Cubic Zr4Ir4Cu4Al3Ga from first principles

This crystal was built from ZrIrCuAl (F-43m) by replacing 25% of the Al by Ga in an ordered pattern.

Method
Structure relaxed by r2SCAN in the program VASP. Relaxed separately: PBEsol (GPAW) and the machine-learned potential MACE-MPA-0.

Computing times, on virtual CPUs of a shared Intel Xeon server
Method | k-points | One run
r2SCAN (VASP) | 5×5×5 | not given
r2SCAN (GPAW) | 5×5×5 | 17 min on 8 CPUs
PBEsol (GPAW) | 5×5×5 | 2.3 min on 4 CPUs
MACE-MPA-0 | n/a | under 1 s on 1 CPU
One run is the wall time to compute the 16-atom cell from scratch, at fixed geometry with those k-points, plus any analysis of its bands, orbitals and charges, which differs between methods.

The density of states is a broadened average over interpolated bands, and can be 20% or more from the value at the Fermi level itself. The k-mesh alone can make changes of about 3% in the density of states, so its trend here is hardly resolved.

Structure
The crystal is cubic (P-43m). Its primitive cell in fractional coordinates:
a, b, c = 6.288, 6.288, 6.288 Å; α, β, γ = 90°, 90°, 90°
Ga 0.5 0.5 0.5
Al 0.5 0 0
Al 0 0.5 0
Al 0 0 0.5
Cu 0.7507 0.2493 0.2493
Cu 0.7507 0.7507 0.7507
Cu 0.2493 0.2493 0.7507
Cu 0.2493 0.7507 0.2493
Zr 0 0 0
Zr 0 0.5 0.5
Zr 0.5 0 0.5
Zr 0.5 0.5 0
Ir 0.2479 0.7521 0.7521
Ir 0.2479 0.2479 0.2479
Ir 0.7521 0.7521 0.2479
Ir 0.7521 0.2479 0.7521

Properties
Formation energy (eV/atom): r2SCAN gives −0.684, PBEsol gives −0.607, MACE-MPA-0 gives −0.589
Volume per atom (Å³): r2SCAN gives 15.54, PBEsol gives 15.31, MACE-MPA-0 gives 15.84
Density of states within 0.4 eV of E_F (states/eV per atom): r2SCAN gives 0.58, PBEsol gives 0.61

It has no band gap in r2SCAN.

Stability
At 0 K, MACE-MPA-0 finds it unstable, with imaginary vibration at the zone centre (down to 36i cm⁻¹).